Relaxed structures: Bi2Sb2SeTe5

In Bi2Sb2SeTe5, every Bi atom was replaced by Sc, As or In. Each began in the structure of Bi2Sb2SeTe5, and the atoms and the lattice relaxed within its symmetry.

In2Sb2SeTe5 (Cm), held on the lattice of Bi2Sb2SeTe5, relaxed in PBEsol (VASP):
{"group": "Cm", "cell": {"a": 20.195, "b": 4.278, "c": 7.427, "beta": 96.65}, "sites": [["In", "2a", 0.1024, 0.5, 0.1727], ["In", "2a", 0.401, 0, 0.7912], ["Sb", "2a", 0.0987, 0, 0.7051], ["Sb", "2a", 0.403, 0.5, 0.3122], ["Se", "2a", 0.1724, 0.5, 0.8818], ["Te", "2a", 0.0037, 0, 0.0148], ["Te", "2a", 0.1749, 0, 0.3816], ["Te", "2a", 0.3202, 0.5, 0.614], ["Te", "2a", 0.3238, 0, 0.1056], ["Te", "2a", 0.4999, 0, 0.5209]]}
